Crystal record: Ba3Ca3As2P4 (P-62m)

The starting structure is a calculated one from the Open Quantum Materials Database.

Structure relaxed by r2SCAN in our DFT code. Relaxed separately: PBEsol (our DFT code) and the machine-learned potential PET-OMat-S+D3(BJ).

Computing times, on virtual CPUs of a shared Intel Xeon server
Method | k-points | One run
r2SCAN (our DFT code) | 4×4×4 | 1.9 min on 1 CPU
r2SCAN (VASP) | 4×4×4 | not given
PBEsol (our DFT code) | 4×4×4 | 69 s on 1 CPU
rMS-RPBEl (VASP) | 4×4×4 | not given
r2SCAN+SOC (our DFT code) | 4×4×4 | 2.6 min on 2 CPUs
HSE06 (our DFT code) | 2×2×2 | 81 s on 1 CPU
HSE06 (VASP) | 2×2×2 | not given
PET-OMat-S+D3(BJ) | n/a | under 1 s on 1 CPU
One run is the wall time to compute the 12-atom cell from scratch, at fixed geometry with those k-points, plus any analysis of its bands, orbitals and charges, which differs between methods. Semilocal runs correct the energies, forces and stresses of HSE06 (our DFT code) and HSE06 (VASP) for a coarse k-mesh, and a single run's time leaves them out.

The formation energy's elemental references include orthorhombic P.

Property | Method and value
Formation energy (eV/atom) | r2SCAN gives −1.254, PBEsol gives −1.071, PET-OMat-S+D3(BJ) gives −1.063
Bulk modulus (GPa) | PBEsol gives 46, PET-OMat-S+D3(BJ) gives 45
Shear modulus (GPa) | PBEsol gives 25, PET-OMat-S+D3(BJ) gives 23

At 0 K, PBEsol finds no imaginary vibration at the zone centre.

The crystal is hexagonal (P-62m). Its primitive cell in POSCAR format:
Ba3Ca3As2P4
1.0
4.0364 -6.9912 0
4.0364 6.9912 0
0 0 6.2992
P Ca As Ba
4 3 2 3
Direct
0.6667 0.3333 0.3219
0.6667 0.3333 0.6781
0.3333 0.6667 0.3219
0.3333 0.6667 0.6781
0.6829 0.6829 0.5
0 0.3171 0.5
0.3171 0 0.5
0 0 0.2058
0 0 0.7942
0.3692 0.3692 0
0 0.6308 0
0.6308 0 0

Ba has 2 As at 3.25 and 4 P at 3.26 Å; Ca has 2 As at 3.16 and 4 P at 2.98 Å.